Relaxed structures: CoAl

Hydrostatic pressure was applied to CoAl. The atoms and the lattice relaxed at each pressure.

CoAl (Pm-3m), at 5 GPa, relaxed in PBE (VASP):
{"group": "Pm-3m", "cell": {"a": 2.826}, "sites": [["Al", "1a", 0, 0, 0], ["Co", "1b", 0.5, 0.5, 0.5]]}

CoAl (Pm-3m), at 10 GPa, relaxed in PBE (VASP):
{"group": "Pm-3m", "cell": {"a": 2.804}, "sites": [["Al", "1a", 0, 0, 0], ["Co", "1b", 0.5, 0.5, 0.5]]}

CoAl (Pm-3m), at 15 GPa, relaxed in PBE (VASP):
{"group": "Pm-3m", "cell": {"a": 2.784}, "sites": [["Al", "1a", 0, 0, 0], ["Co", "1b", 0.5, 0.5, 0.5]]}

CoAl (Pm-3m), at 20 GPa, relaxed in PBE (VASP):
{"group": "Pm-3m", "cell": {"a": 2.765}, "sites": [["Al", "1a", 0, 0, 0], ["Co", "1b", 0.5, 0.5, 0.5]]}
